Relaxed structures: Ca2OTe

In Ca2OTe, every Ca atom was replaced by Sr, Ba or Pb. Each began in the structure of Ca2OTe, and the atoms and the lattice relaxed within its symmetry.

Sr2OTe (R-3m), relaxed in PBE (VASP):
{"group": "R-3m", "cell": {"a": 4.152, "c": 21.335}, "sites": [["O", "3a", 0, 0, 0], ["Sr", "6c", 0, 0, 0.2677], ["Te", "3b", 0, 0, 0.5]]}

Sr2OTe (R-3m), held on the lattice of Ca2OTe, relaxed in PBE (VASP):
{"group": "R-3m", "cell": {"a": 3.919, "c": 20.149}, "sites": [["O", "3a", 0, 0, 0], ["Sr", "6c", 0, 0, 0.2695], ["Te", "3b", 0, 0, 0.5]]}
